Relaxed structures: Fe3Co3Pt2

In Fe3Co3Pt2, every Fe atom was replaced by Mo or Rh. Each began in the structure of Fe3Co3Pt2, and the atoms and the lattice relaxed within its symmetry.

Fe3Co3Pt2 (Pmm2), spin-polarized, relaxed in PBEsol (VASP):
{"group": "Pmm2", "cell": {"a": 4.155, "b": 5.139, "c": 4.484}, "sites": [["Co", "1a", 0, 0, 0.8196], ["Co", "2g", 0, 0.2496, 0.3404], ["Fe", "1d", 0.5, 0.5, 0.183], ["Fe", "2h", 0.5, 0.2483, 0.6601], ["Pt", "1b", 0, 0.5, 0.8354], ["Pt", "1c", 0.5, 0, 0.161]]}

Co3Mo3Pt2 (Pmm2), spin-polarized, relaxed in PBEsol (VASP):
{"group": "Pmm2", "cell": {"a": 4.225, "b": 5.418, "c": 4.657}, "sites": [["Co", "1a", 0, 0, 0.8292], ["Co", "2g", 0, 0.2433, 0.3335], ["Mo", "1d", 0.5, 0.5, 0.1882], ["Mo", "2h", 0.5, 0.2442, 0.6593], ["Pt", "1b", 0, 0.5, 0.8351], ["Pt", "1c", 0.5, 0, 0.1619]]}

Co3Rh3Pt2 (Pmm2), held on the lattice of Fe3Co3Pt2, spin-polarized, relaxed in PBEsol (VASP):
{"group": "Pmm2", "cell": {"a": 4.155, "b": 5.139, "c": 4.484}, "sites": [["Co", "1a", 0, 0, 0.8284], ["Co", "2g", 0, 0.2437, 0.336], ["Pt", "1b", 0, 0.5, 0.8345], ["Pt", "1c", 0.5, 0, 0.1635], ["Rh", "1d", 0.5, 0.5, 0.1747], ["Rh", "2h", 0.5, 0.2461, 0.6634]]}
